Relaxed structures: TaW2

Films of TaW2 with (10-10) faces were cut to different thicknesses. Each has the bulk's composition, and bare surfaces. Indices refer to the conventional cell of the ordered crystal (P-3m1). On the cubic axes of the simpler crystal in which Ta and W aren't told apart, (10-10) is of the type {211}. The in-plane lattice was held at the bulk's, and all atoms relaxed.

TaW2 (P-3m1), relaxed in PBE:
{"group": "P-3m1", "cell": {"a": 4.55, "c": 2.793}, "sites": [["Ta", "1a", 0, 0, 0], ["W", "2d", "1/3", "2/3", 0.3408]]}

The (10-10) surface of TaW2 (P-3m1), 3.9 Å film, relaxed in PBE:
3
Lattice="4.5503 0 0 0 2.7934 0 0 0 15.6271" pbc="T T F"
W 0 1.097 6.665
Ta 2.275 0 7.814
W 0 1.697 8.962

The (10-10) surface of TaW2 (P-3m1), 7.9 Å film, relaxed in PBE:
6
Lattice="4.5503 0 0 0 2.7934 0 0 0 19.5677" pbc="T T F"
W 0 1.085 6.689
Ta 2.275 2.789 7.765
W 0 1.842 9.129
W 2.275 0.951 10.439
Ta 0 0.005 11.803
W 2.275 1.708 12.878

The (10-10) surface of TaW2 (P-3m1), 11.8 Å film, relaxed in PBE:
9
Lattice="4.5503 0 0 0 2.7934 0 0 0 23.5083" pbc="T T F"
W 0 1.06 6.693
Ta 2.275 2.785 7.76
W 0 1.828 9.126
W 2.275 0.945 10.438
Ta 0 0 11.754
W 2.275 1.848 13.07
W 0 0.965 14.382
Ta 2.275 0.008 15.748
W 0 1.733 16.816

The (10-10) surface of TaW2 (P-3m1), 15.8 Å film, relaxed in PBE:
12
Lattice="4.5503 0 0 0 2.7934 0 0 0 27.4489" pbc="T T F"
W 0 1.068 6.691
Ta 2.275 2.787 7.763
W 0 1.829 9.124
W 2.275 0.939 10.431
Ta 0 2.788 11.755
W 2.275 1.834 13.067
W 0 0.959 14.381
Ta 2.275 0.006 15.694
W 0 1.854 17.018
W 2.275 0.964 18.325
Ta 0 0.007 19.686
W 2.275 1.725 20.758
